Relaxed structures: C16H11ClO

Biaxial strain was applied to C16H11ClO in the (001) plane. Positive strain is tensile. The atoms and the rest of the lattice relaxed, so that the only stress is the imposed one.

C16H11ClO (P1), relaxed in r2SCAN+D3(BJ)-ATM:
29
Lattice="-3.8451 -0.0165 -0.0007 1.4391 -6.2807 0.02 1.2811 0.6862 12.0481" pbc="T T T"
H -2.63 -1.076 0.048
O -2.443 -5.405 0.222
C -1.857 -1.83 0.231
H -1.095 -1.327 0.833
C -2.39 -3.07 0.888
C 0.838 -3.235 2.072
H -2.728 -0.478 2.088
H 0.552 -4.265 2.281
C -3.14 -0.906 2.988
C 0.504 -2.277 3.105
H -1.908 -5.266 3.937
C 0.351 -0.036 4.017
C -0.058 -2.759 4.299
H -0.212 -3.825 4.416
C -0.207 -0.551 5.18
C -0.411 -1.915 5.337
H -0.842 -2.305 6.25
Cl 0.76 -5.738 6.461
H 1.29 -3.488 7.85
H -2.309 -1.067 8.049
C 0.907 -2.987 8.73
C 1.052 -1.602 8.846
H 0.178 -4.791 9.667
C 0.296 -3.716 9.738
C 0.601 -0.922 9.971
H 0.731 0.149 10.071
C -0.16 -3.031 10.861
C -0.006 -1.648 10.985
C -0.851 -3.555 12.048

C16H11ClO (P1), -1% biaxial strain in the (001) plane, relaxed in r2SCAN+D3(BJ):
29
Lattice="-3.7828 -0.005 -0.0097 1.4343 -6.204 0.0111 1.2861 0.6967 12.1125" pbc="T T T"
H -2.595 -1.036 0.051
O -2.427 -5.364 0.208
C -1.825 -1.795 0.224
H -1.056 -1.297 0.82
C -2.355 -3.034 0.881
C 0.827 -3.212 2.082
H -2.669 -0.445 2.083
H 0.54 -4.241 2.293
C -3.067 -0.872 2.99
C 0.514 -2.253 3.12
H -1.821 -5.155 3.931
C 0.382 -0.012 4.033
C -0.026 -2.734 4.324
H -0.177 -3.799 4.446
C -0.158 -0.526 5.206
C -0.361 -1.889 5.369
H -0.775 -2.278 6.289
Cl 0.825 -5.633 6.483
H 1.282 -3.428 7.882
H -2.256 -0.997 8.075
C 0.905 -2.931 8.766
C 1.051 -1.545 8.884
H 0.186 -4.737 9.703
C 0.303 -3.662 9.777
C 0.61 -0.869 10.016
H 0.738 0.201 10.117
C -0.141 -2.981 10.908
C 0.016 -1.599 11.034
C -0.824 -3.505 12.098

C16H11ClO (P1), -1% biaxial strain in the (001) plane, relaxed in rVV10:
29
Lattice="-3.7906 0.0012 -0.0133 1.4473 -6.1768 0.0057 1.2991 0.7044 12.1364" pbc="T T T"
H -2.605 -1.016 0.046
O -2.411 -5.374 0.198
C -1.825 -1.777 0.216
H -1.054 -1.269 0.816
C -2.349 -3.027 0.878
C 0.838 -3.212 2.091
H -2.667 -0.419 2.093
H 0.554 -4.248 2.307
C -3.07 -0.852 3.004
C 0.519 -2.249 3.135
H -1.819 -5.097 3.946
C 0.378 0.006 4.057
C -0.03 -2.733 4.345
H -0.18 -3.805 4.468
C -0.17 -0.512 5.233
C -0.373 -1.884 5.394
H -0.791 -2.279 6.319
Cl 0.818 -5.581 6.517
H 1.317 -3.405 7.869
H -2.246 -0.949 8.057
C 0.935 -2.906 8.758
C 1.071 -1.511 8.875
H 0.225 -4.728 9.702
C 0.334 -3.645 9.776
C 0.624 -0.834 10.014
H 0.747 0.244 10.116
C -0.117 -2.962 10.914
C 0.033 -1.57 11.041
C -0.798 -3.491 12.112

C16H11ClO (P1), -1% biaxial strain in the (001) plane, relaxed in r2SCAN+D3(BJ)-ATM:
29
Lattice="-3.8056 -0.0066 -0.013 1.4403 -6.2276 0.0169 1.3049 0.6911 12.1512" pbc="T T T"
H -2.61 -1.046 0.051
O -2.437 -5.374 0.212
C -1.839 -1.804 0.225
H -1.07 -1.305 0.82
C -2.368 -3.043 0.883
C 0.836 -3.219 2.087
H -2.685 -0.452 2.088
H 0.551 -4.248 2.298
C -3.083 -0.881 2.994
C 0.522 -2.261 3.126
H -1.832 -5.189 3.944
C 0.388 -0.021 4.042
C -0.018 -2.743 4.33
H -0.169 -3.809 4.45
C -0.153 -0.536 5.214
C -0.354 -1.9 5.375
H -0.77 -2.289 6.294
Cl 0.835 -5.67 6.499
H 1.288 -3.447 7.923
H -2.269 -1.018 8.113
C 0.912 -2.949 8.808
C 1.06 -1.564 8.925
H 0.191 -4.753 9.746
C 0.309 -3.679 9.819
C 0.619 -0.886 10.056
H 0.748 0.184 10.157
C -0.136 -2.996 10.949
C 0.023 -1.615 11.074
C -0.818 -3.52 12.14

C16H11ClO (P1), -0.5% biaxial strain in the (001) plane, relaxed in r2SCAN+D3(BJ):
29
Lattice="-3.802 -0.005 -0.0017 1.4415 -6.2353 0.0142 1.2676 0.6883 12.0529" pbc="T T T"
H -2.604 -1.05 0.052
O -2.42 -5.38 0.219
C -1.832 -1.807 0.228
H -1.066 -1.307 0.826
C -2.361 -3.047 0.886
C 0.832 -3.224 2.075
H -2.687 -0.456 2.083
H 0.547 -4.253 2.286
C -3.092 -0.883 2.987
C 0.509 -2.264 3.11
H -1.849 -5.196 3.929
C 0.366 -0.022 4.019
C -0.041 -2.744 4.31
H -0.192 -3.81 4.431
C -0.183 -0.535 5.188
C -0.386 -1.899 5.35
H -0.808 -2.287 6.267
Cl 0.797 -5.673 6.464
H 1.277 -3.453 7.838
H -2.285 -1.022 8.036
C 0.896 -2.955 8.72
C 1.039 -1.57 8.836
H 0.177 -4.761 9.658
C 0.292 -3.686 9.73
C 0.593 -0.892 9.964
H 0.719 0.179 10.064
C -0.158 -3.003 10.857
C -0.004 -1.621 10.982
C -0.841 -3.527 12.048

C16H11ClO (P1), -0.5% biaxial strain in the (001) plane, relaxed in rVV10:
29
Lattice="-3.8098 0.0012 -0.0057 1.4546 -6.208 0.0061 1.2816 0.7015 12.0736" pbc="T T T"
H -2.616 -1.032 0.043
O -2.408 -5.39 0.208
C -1.835 -1.789 0.218
H -1.067 -1.278 0.82
C -2.358 -3.04 0.881
C 0.841 -3.223 2.084
H -2.685 -0.429 2.09
H 0.558 -4.26 2.3
C -3.095 -0.861 2.998
C 0.512 -2.258 3.122
H -1.842 -5.136 3.937
C 0.365 -0.002 4.04
C -0.047 -2.74 4.328
H -0.199 -3.813 4.452
C -0.192 -0.518 5.213
C -0.397 -1.89 5.374
H -0.823 -2.283 6.296
Cl 0.795 -5.616 6.492
H 1.316 -3.428 7.822
H -2.27 -0.97 8.015
C 0.929 -2.927 8.709
C 1.063 -1.532 8.824
H 0.216 -4.748 9.654
C 0.324 -3.666 9.725
C 0.609 -0.853 9.959
H 0.731 0.226 10.059
C -0.133 -2.981 10.859
C 0.013 -1.588 10.984
C -0.817 -3.509 12.056

C16H11ClO (P1), -0.5% biaxial strain in the (001) plane, relaxed in r2SCAN+D3(BJ)-ATM:
29
Lattice="-3.8249 -0.0066 -0.0049 1.4475 -6.2591 0.0196 1.2856 0.6835 12.0918" pbc="T T T"
H -2.618 -1.06 0.052
O -2.431 -5.39 0.222
C -1.846 -1.816 0.229
H -1.079 -1.314 0.826
C -2.375 -3.056 0.888
C 0.842 -3.23 2.081
H -2.703 -0.464 2.088
H 0.558 -4.26 2.292
C -3.108 -0.892 2.992
C 0.517 -2.272 3.116
H -1.86 -5.23 3.941
C 0.372 -0.03 4.028
C -0.033 -2.754 4.315
H -0.184 -3.819 4.435
C -0.178 -0.545 5.196
C -0.379 -1.909 5.356
H -0.801 -2.298 6.273
Cl 0.806 -5.71 6.479
H 1.281 -3.472 7.879
H -2.299 -1.041 8.073
C 0.902 -2.973 8.761
C 1.047 -1.587 8.877
H 0.181 -4.777 9.701
C 0.297 -3.702 9.772
C 0.601 -0.908 10.005
H 0.729 0.163 10.104
C -0.153 -3.018 10.899
C 0.002 -1.636 11.022
C -0.836 -3.542 12.089

C16H11ClO (P1), +0.5% biaxial strain in the (001) plane, relaxed in r2SCAN+D3(BJ):
29
Lattice="-3.8403 -0.005 0.0114 1.4561 -6.298 0.0111 1.24 0.692 11.9414" pbc="T T T"
H -2.624 -1.08 0.047
O -2.421 -5.411 0.234
C -1.85 -1.833 0.231
H -1.088 -1.327 0.831
C -2.38 -3.073 0.89
C 0.84 -3.245 2.061
H -2.717 -0.477 2.075
H 0.555 -4.274 2.274
C -3.135 -0.901 2.976
C 0.502 -2.281 3.087
H -1.887 -5.272 3.903
C 0.348 -0.035 3.986
C -0.065 -2.757 4.281
H -0.22 -3.822 4.404
C -0.217 -0.543 5.149
C -0.422 -1.907 5.313
H -0.857 -2.29 6.226
Cl 0.764 -5.739 6.412
H 1.27 -3.49 7.752
H -2.338 -1.056 7.955
C 0.883 -2.989 8.63
C 1.021 -1.603 8.741
H 0.161 -4.793 9.573
C 0.273 -3.717 9.639
C 0.565 -0.92 9.864
H 0.689 0.151 9.959
C -0.187 -3.031 10.76
C -0.039 -1.647 10.879
C -0.876 -3.554 11.948

C16H11ClO (P1), +0.5% biaxial strain in the (001) plane, relaxed in rVV10:
29
Lattice="-3.8482 0.0012 0.0095 1.4693 -6.2704 0.0036 1.2471 0.7022 11.9554" pbc="T T T"
H -2.637 -1.062 0.039
O -2.408 -5.422 0.223
C -1.853 -1.815 0.223
H -1.09 -1.299 0.827
C -2.377 -3.066 0.887
C 0.847 -3.245 2.068
H -2.718 -0.451 2.083
H 0.565 -4.282 2.287
C -3.141 -0.88 2.986
C 0.503 -2.276 3.098
H -1.882 -5.212 3.912
C 0.345 -0.015 4.005
C -0.073 -2.754 4.298
H -0.229 -3.826 4.423
C -0.23 -0.527 5.171
C -0.439 -1.898 5.335
H -0.878 -2.287 6.252
Cl 0.756 -5.682 6.438
H 1.307 -3.465 7.733
H -2.325 -1.006 7.935
C 0.912 -2.962 8.615
C 1.041 -1.566 8.727
H 0.195 -4.783 9.561
C 0.301 -3.699 9.63
C 0.576 -0.884 9.856
H 0.696 0.196 9.952
C -0.168 -3.011 10.757
C -0.027 -1.618 10.877
C -0.858 -3.539 11.951

C16H11ClO (P1), +0.5% biaxial strain in the (001) plane, relaxed in r2SCAN+D3(BJ)-ATM:
29
Lattice="-3.8635 -0.0067 0.0086 1.4622 -6.322 0.0159 1.2565 0.6882 11.9782" pbc="T T T"
H -2.638 -1.09 0.047
O -2.434 -5.421 0.237
C -1.864 -1.842 0.232
H -1.102 -1.336 0.832
C -2.394 -3.081 0.892
C 0.849 -3.252 2.066
H -2.734 -0.485 2.08
H 0.566 -4.281 2.279
C -3.151 -0.91 2.98
C 0.51 -2.289 3.093
H -1.899 -5.306 3.915
C 0.354 -0.043 3.994
C -0.057 -2.766 4.286
H -0.212 -3.831 4.407
C -0.211 -0.553 5.156
C -0.416 -1.917 5.319
H -0.852 -2.302 6.231
Cl 0.773 -5.776 6.426
H 1.274 -3.508 7.792
H -2.353 -1.076 7.992
C 0.887 -3.006 8.67
C 1.027 -1.619 8.781
H 0.163 -4.808 9.613
C 0.277 -3.733 9.679
C 0.571 -0.936 9.902
H 0.697 0.136 9.997
C -0.183 -3.045 10.799
C -0.035 -1.661 10.917
C -0.873 -3.567 11.988

C16H11ClO (P1), +1% biaxial strain in the (001) plane, relaxed in r2SCAN+D3(BJ):
29
Lattice="-3.8595 -0.0051 0.0185 1.4633 -6.3293 0.0087 1.2246 0.6949 11.888" pbc="T T T"
H -2.635 -1.095 0.045
O -2.423 -5.426 0.242
C -1.86 -1.846 0.232
H -1.1 -1.337 0.834
C -2.39 -3.085 0.893
C 0.844 -3.255 2.054
H -2.733 -0.487 2.072
H 0.56 -4.284 2.268
C -3.156 -0.909 2.97
C 0.5 -2.29 3.076
H -1.906 -5.31 3.891
C 0.34 -0.041 3.97
C -0.075 -2.763 4.267
H -0.232 -3.828 4.39
C -0.232 -0.548 5.13
C -0.44 -1.911 5.295
H -0.881 -2.293 6.206
Cl 0.748 -5.773 6.386
H 1.264 -3.507 7.712
H -2.366 -1.073 7.918
C 0.873 -3.005 8.588
C 1.01 -1.618 8.697
H 0.151 -4.808 9.532
C 0.261 -3.732 9.596
C 0.548 -0.934 9.815
H 0.671 0.139 9.908
C -0.204 -3.043 10.714
C -0.058 -1.659 10.83
C -0.896 -3.565 11.901

C16H11ClO (P1), +1% biaxial strain in the (001) plane, relaxed in rVV10:
29
Lattice="-3.8674 0.0013 0.0175 1.4766 -6.3016 0.0029 1.229 0.7013 11.8961" pbc="T T T"
H -2.647 -1.077 0.039
O -2.409 -5.438 0.231
C -1.862 -1.828 0.226
H -1.102 -1.309 0.832
C -2.387 -3.08 0.89
C 0.851 -3.257 2.061
H -2.734 -0.462 2.08
H 0.569 -4.293 2.28
C -3.163 -0.889 2.981
C 0.5 -2.286 3.087
H -1.904 -5.251 3.901
C 0.334 -0.023 3.987
C -0.085 -2.762 4.283
H -0.241 -3.833 4.409
C -0.249 -0.532 5.151
C -0.458 -1.904 5.316
H -0.904 -2.291 6.23
Cl 0.735 -5.717 6.411
H 1.299 -3.484 7.688
H -2.355 -1.024 7.895
C 0.901 -2.98 8.568
C 1.028 -1.584 8.678
H 0.185 -4.801 9.516
C 0.288 -3.717 9.582
C 0.558 -0.9 9.804
H 0.676 0.18 9.899
C -0.187 -3.027 10.706
C -0.049 -1.633 10.824
C -0.879 -3.555 11.899

C16H11ClO (P1), +1% biaxial strain in the (001) plane, relaxed in r2SCAN+D3(BJ)-ATM:
29
Lattice="-3.8828 -0.0067 0.0159 1.4695 -6.3534 0.0129 1.2405 0.6924 11.9249" pbc="T T T"
H -2.649 -1.105 0.044
O -2.436 -5.435 0.245
C -1.874 -1.855 0.233
H -1.115 -1.346 0.834
C -2.404 -3.094 0.895
C 0.853 -3.262 2.059
H -2.749 -0.494 2.077
H 0.57 -4.291 2.273
C -3.172 -0.918 2.975
C 0.507 -2.297 3.081
H -1.917 -5.344 3.901
C 0.346 -0.049 3.977
C -0.068 -2.772 4.272
H -0.225 -3.837 4.393
C -0.227 -0.557 5.136
C -0.434 -1.92 5.3
H -0.876 -2.303 6.21
Cl 0.757 -5.809 6.399
H 1.267 -3.524 7.752
H -2.382 -1.092 7.955
C 0.877 -3.021 8.627
C 1.016 -1.634 8.736
H 0.152 -4.822 9.573
C 0.264 -3.746 9.636
C 0.554 -0.949 9.854
H 0.678 0.124 9.946
C -0.201 -3.056 10.753
C -0.055 -1.672 10.868
C -0.894 -3.578 11.94

C16H11ClO (P1), +1% biaxial strain in the (001) plane, other dimensions held, relaxed in r2SCAN+D3(BJ):
29
Lattice="-3.8595 -0.005 0.0042 1.4634 -6.3293 0.0072 1.2686 0.7085 11.9997" pbc="T T T"
C -2.129 -4.258 0.008
H -2.638 -1.092 0.039
O -2.433 -5.423 0.238
C -1.862 -1.844 0.224
H -1.1 -1.336 0.822
C -2.391 -3.082 0.889
C 0.852 -3.25 2.07
H -2.724 -0.481 2.073
H 0.569 -4.279 2.286
C -3.14 -0.904 2.974
C 0.517 -2.285 3.095
H -1.882 -5.306 3.897
C 0.365 -0.037 3.992
C -0.048 -2.759 4.291
H -0.203 -3.824 4.415
C -0.198 -0.544 5.157
C -0.404 -1.908 5.323
H -0.837 -2.29 6.237
Cl 0.792 -5.772 6.418
H 1.275 -3.501 7.806
H -2.346 -1.066 7.996
C 0.892 -2.996 8.684
C 1.033 -1.609 8.791
H 0.17 -4.796 9.634
C 0.284 -3.72 9.697
C 0.579 -0.923 9.913
H 0.705 0.149 10.004
C -0.173 -3.03 10.816
C -0.024 -1.646 10.931

C16H11ClO (P1), +1% biaxial strain in the (001) plane, other dimensions held, relaxed in rVV10:
29
Lattice="-3.8675 0.0013 -0.0005 1.4767 -6.3016 -0.0011 1.2848 0.7224 12.0206" pbc="T T T"
H -2.65 -1.073 0.03
O -2.424 -5.434 0.225
C -1.865 -1.826 0.214
H -1.101 -1.309 0.815
C -2.39 -3.076 0.883
C 0.858 -3.25 2.077
H -2.72 -0.456 2.078
H 0.576 -4.286 2.3
C -3.141 -0.882 2.984
C 0.519 -2.278 3.107
H -1.868 -5.244 3.903
C 0.368 -0.016 4.013
C -0.056 -2.754 4.309
H -0.214 -3.825 4.436
C -0.205 -0.525 5.181
C -0.416 -1.896 5.346
H -0.855 -2.282 6.265
Cl 0.793 -5.71 6.445
H 1.318 -3.475 7.791
H -2.325 -1.014 7.975
C 0.928 -2.968 8.673
C 1.061 -1.571 8.78
H 0.211 -4.783 9.629
C 0.318 -3.7 9.692
C 0.6 -0.884 9.908
H 0.721 0.196 10
C -0.148 -3.007 10.818
C -0.004 -1.613 10.933
C -0.836 -3.532 12.015

C16H11ClO (P1), +1% biaxial strain in the (001) plane, other dimensions held, relaxed in r2SCAN+D3(BJ)-ATM:
29
Lattice="-3.8828 -0.0067 0.0009 1.4695 -6.3535 0.0121 1.287 0.7051 12.0383" pbc="T T T"
C -2.142 -4.268 0.01
H -2.652 -1.102 0.039
O -2.446 -5.433 0.241
C -1.876 -1.853 0.225
H -1.113 -1.344 0.822
C -2.405 -3.091 0.891
C 0.862 -3.257 2.075
H -2.74 -0.489 2.078
H 0.579 -4.286 2.291
C -3.156 -0.913 2.979
C 0.525 -2.293 3.101
H -1.893 -5.34 3.908
C 0.371 -0.046 4.001
C -0.04 -2.768 4.296
H -0.195 -3.834 4.418
C -0.192 -0.555 5.164
C -0.397 -1.918 5.328
H -0.832 -2.302 6.242
Cl 0.801 -5.809 6.432
H 1.281 -3.518 7.848
H -2.359 -1.085 8.033
C 0.898 -3.012 8.725
C 1.042 -1.625 8.832
H 0.174 -4.811 9.676
C 0.289 -3.735 9.738
C 0.588 -0.939 9.953
H 0.715 0.134 10.044
C -0.168 -3.043 10.857
C -0.018 -1.66 10.971
